Monoclinic AlIn2GaTeSe3 from first principles

AlIn2GaTeSe3 was built from In3GaTeSe3 (Cm; itself made from InSe by substitution) by replacing 33.3% of the In by Al in an ordered pattern.

Method
The geometry is from PBE+D3(BJ) (our DFT code, 420 eV cutoff) under symmetry constraints. Single-point runs followed with the hybrid HSEsol (VASP). Values from the machine-learned potential PET-OMAD-S+D3(BJ) follow a separate relaxation.

Computing times, on virtual CPUs of a shared Intel Xeon (Granite Rapids) server
Method | k-points | One run
PBE+D3(BJ) (our DFT code) | 6×4×6 | 2.2 min on 1 CPU
r2SCAN+rVV10 (VASP) | 6×4×6 | not given
HSEsol (VASP) | 3×2×3 | not given
PET-OMAD-S+D3(BJ) | n/a | under 1 s on 1 CPU
One run is the wall time to compute the 8-atom cell from scratch, at fixed geometry with those k-points, plus any analysis of its bands, orbitals and charges, which differs between methods.

Spin-orbit coupling is left out of the properties listed below, though the crystal holds Te.

Structure
{"space_group": "Cm (No. 8)", "abc_angstrom": [16.711, 3.968, 6.863], "angles": [90, 97.53, 90], "sites": [["Ga", "2a", 0.6614, 0, 0.5596], ["Se", "2a", 0.9278, 0, 0.3064], ["Se", "2a", 0.4243, 0, 0.8166], ["Se", "2a", 0.7328, 0, 0.9075], ["Al", "2a", 0.1706, 0, 0.0454], ["In", "2a", 0.0101, 0, 0.9988], ["In", "2a", 0.503, 0, 0.5081], ["Te", "2a", 0.243, 0, 0.4153]]}

Properties
Property | Method and value
Band gap (eV) | PBE+D3(BJ) gives 0.66, HSEsol gives 1.28
Formation energy (eV/atom) | PBE+D3(BJ) gives −0.458, PET-OMAD-S+D3(BJ) gives −0.406
Volume per atom (Å³) | PBE+D3(BJ) gives 28.20, PET-OMAD-S+D3(BJ) gives 26.45
Bulk modulus (GPa) | PBE+D3(BJ) gives 27, PET-OMAD-S+D3(BJ) gives 35

In PBE+D3(BJ) the gap is direct.

Stability
At 0 K, PBE+D3(BJ) finds no imaginary vibration at the zone centre. Its PBE+D3(BJ) energy of mixing from In3GaTeSe3 and Al3GaTeSe3 in the Cm structure is +12 meV/atom.